Relaxed structures: Sn3PtS7Se

A uniaxial stress strained Sn3PtS7Se along [0001]. Positive strain is tensile. The atoms and the rest of the lattice relaxed, so that the only stress is the imposed one.

Sn3PtS7Se (R3m), -0.5% uniaxial strain along [0001], relaxed in PBEsol:
{"group": "R3m", "cell": {"a": 7.395, "c": 17.446}, "sites": [["Pt", "3a", 0, 0, 0.6242], ["S", "3a", 0, 0, 0.3728], ["S", "9b", 0.0283, 0.5142, 0.3689], ["S", "9b", 0.1803, 0.3606, 0.2128], ["Se", "3a", 0, 0, 0.8848], ["Sn", "9b", 0.0016, 0.5008, 0.1244]]}

Sn3PtS7Se (R3m), +0.5% uniaxial strain along [0001], relaxed in PBEsol:
{"group": "R3m", "cell": {"a": 7.378, "c": 17.621}, "sites": [["Pt", "3a", 0, 0, 0.6242], ["S", "3a", 0, 0, 0.3736], ["S", "9b", 0.0286, 0.5143, 0.369], ["S", "9b", 0.1805, 0.361, 0.2127], ["Se", "3a", 0, 0, 0.884], ["Sn", "9b", 0.0015, 0.5008, 0.1244]]}

Sn3PtS7Se (R3m), +1% uniaxial strain along [0001], relaxed in PBEsol:
{"group": "R3m", "cell": {"a": 7.371, "c": 17.709}, "sites": [["Pt", "3a", 0, 0, 0.6242], ["S", "3a", 0, 0, 0.3739], ["S", "9b", 0.0288, 0.5144, 0.369], ["S", "9b", 0.1806, 0.3613, 0.2127], ["Se", "3a", 0, 0, 0.8836], ["Sn", "9b", 0.0015, 0.5008, 0.1244]]}

Sn3PtS7Se (R3m), +1% uniaxial strain along [0001], other dimensions held, relaxed in PBEsol:
{"group": "R3m", "cell": {"a": 7.387, "c": 17.709}, "sites": [["Pt", "3a", 0, 0, 0.6242], ["S", "3a", 0, 0, 0.374], ["S", "9b", 0.0295, 0.5147, 0.3691], ["S", "9b", 0.181, 0.3619, 0.2127], ["Se", "3a", 0, 0, 0.8835], ["Sn", "9b", 0.0015, 0.5008, 0.1244]]}
